Tetragonal RuPtNi3Al5 from first principles

The starting structure is that of NiAl (Pm-3m), with 1/5 of the Ni replaced by Pt and 1/5 of the Ni replaced by Ru in one ordered arrangement.

VASP relaxed the cell in r2SCAN, with PBE PAW potentials (Al, Ni, Ru_pv, Pt), a 450 eV cutoff, Gaussian smearing of 0.1 eV. That geometry also served for the hybrid HSE06 (VASP). A copy was also relaxed with the machine-learned potential PET-OMat-S.

Computing times, on virtual CPUs of a shared AMD EPYC server
Method | k-points | One run
r2SCAN (VASP) | 10×10×2 | not given
r2SCAN (GPAW) | 10×10×2 | 4 min on 8 CPUs
MS1 (VASP) | 10×10×2 | not given
SCAN (VASP) | 10×10×2 | not given
HSE06 (VASP) | 10×10×2 | not given
PET-OMat-S | n/a | under 1 s on 1 CPU
PBEsol+DMFT (w2dynamics) | 12×12×2 | not given
One run is the wall time to compute the 10-atom cell from scratch, at fixed geometry with those k-points, plus any analysis of its bands, orbitals and charges, which differs between methods. HSE06 (VASP) takes its exact exchange from every second k-point along each axis. DMFT's k-points and times are for primitive cells, which can have fewer atoms, and one run covers its bands and all the iterations of its loop.

The properties listed below are for a state with no moment on Ni. HSE06 tends to make a metal's bands too wide and its moments too large, so a GGA is often nearer to measurement. The density of states is a broadened average over interpolated bands, and can be 20% or more from the value at the Fermi level itself.

Method | Formation energy (eV/atom) | Volume per atom (Å³) | Bulk modulus (GPa) | Density of states at E_F (states/eV per atom)
r2SCAN | −0.782 | 12.60 | n/a | 0.40
HSE06 | n/a | n/a | n/a | 0.23
PET-OMat-S | −0.729 | 12.89 | 169 | n/a

It has no band gap in r2SCAN. It has none in HSE06 either. RPA@r2SCAN in the program VASP has no result, as it didn't converge within the allowed steps. Dynamical mean-field theory (PBEsol+DMFT in w2dynamics; U = 8.5 eV and J = 0.93 eV on Ni d; U = 4.7 eV and J = 0.62 eV on Ru d) describes the paramagnet at 600 K. Such results depend on U and J. The paramagnet is a Fermi liquid. It has a mass enhancement of 1.1 and no large unscreened d moment.

At 0 K, PET-OMat-S finds no imaginary vibration in a supercell of 40 atoms.

The crystal is tetragonal (P4mm). Its primitive cell in POSCAR format:
RuPtNi3Al5
1.0
2.9567 0 0
0 2.9567 0
0 0 14.4127
Al Ni Ru Pt
5 3 1 1
Direct
0.5 0.5 0.114
0.5 0.5 0.3054
0.5 0.5 0.4982
0.5 0.5 0.6928
0.5 0.5 0.8892
0 0 0.2082
0 0 0.4036
0 0 0.5931
0 0 0.7919
0 0 0.0037